Y2ZrScSn4 (Cm)

Y2ZrScSn4 was built from ScGe (Cmcm) by replacing 50% of the Sc by Y in an ordered pattern, then replacing Ge by Sn, then replacing 50% of the Sc by Zr in an ordered pattern.

How was it computed?
The geometry is from r2SCAN (our DFT code, 500 eV cutoff) under symmetry constraints. Values from the hybrid HSE06 (our DFT code) and PBEsol (our DFT code) follow a separate relaxation.

Computing times, on virtual CPUs of a shared AMD EPYC server
Method | k-points | One run
r2SCAN (our DFT code) | 7×6×6 | 2.4 min on 1 CPU
PBEsol (our DFT code) | 7×6×6 | 91 s on 1 CPU
r2SCAN+SOC (our DFT code) | 7×6×6 | 2.9 min on 2 CPUs
MS-B86bl (VASP) | 7×6×6 | not given
HSE06 (our DFT code) | 6×5×5 | 1.9 min on 4 CPUs
HSE03 (our DFT code) | 6×5×5 | 2 min on 4 CPUs
One run is the wall time to compute the 8-atom cell from scratch, at fixed geometry with those k-points, plus any analysis of its bands, orbitals and charges, which differs between methods.

HSE06 tends to make a metal's bands too wide and its moments too large, so a GGA is often nearer to measurement. The density of states is a broadened average over interpolated bands, and can be 20% or more from the value at the Fermi level itself.

Where are the atoms?
The crystal is monoclinic (Cm). Its primitive cell in JSON:
{"lattice_angstrom": [[-2.1528, -5.5581, 0.0], [4.3002, 0.0021, -4.2547], [4.3002, 0.0021, 4.2547]], "species": ["Zr", "Sc", "Y", "Y", "Sn", "Sn", "Sn", "Sn"], "fractional": [[0.7363, 0.809, 0.059], [0.7338, 0.3077, 0.5577], [0.2673, 0.1904, 0.9442], [0.2673, 0.6942, 0.4404], [0.1951, 0.6731, 0.9231], [0.1873, 0.1733, 0.4233], [0.8065, 0.3277, 0.0746], [0.8065, 0.8246, 0.5777]]}

What is known of its stability?
At 0 K, r2SCAN finds no imaginary vibration at the zone centre. Its r2SCAN energy of mixing from YScSn2 and YZrSn2 in the Amm2 structure is −3 meV/atom.

What does the calculation predict?
Property | Method and value
Formation energy (eV/atom) | r2SCAN gives −0.710, HSE06 gives −0.714, PBEsol gives −0.708
Volume per atom (Å³) | r2SCAN gives 25.42, HSE06 gives 25.21, PBEsol gives 24.59
Bulk modulus (GPa) | PBEsol gives 81
Density of states within 0.4 eV of E_F (states/eV per atom) | r2SCAN gives 0.47, HSE06 gives 0.38, PBEsol gives 0.51

It has no band gap in r2SCAN, and the states at the Fermi level are mainly Y d, Zr d and Sc d. It has none in HSE06 or HSE03 either.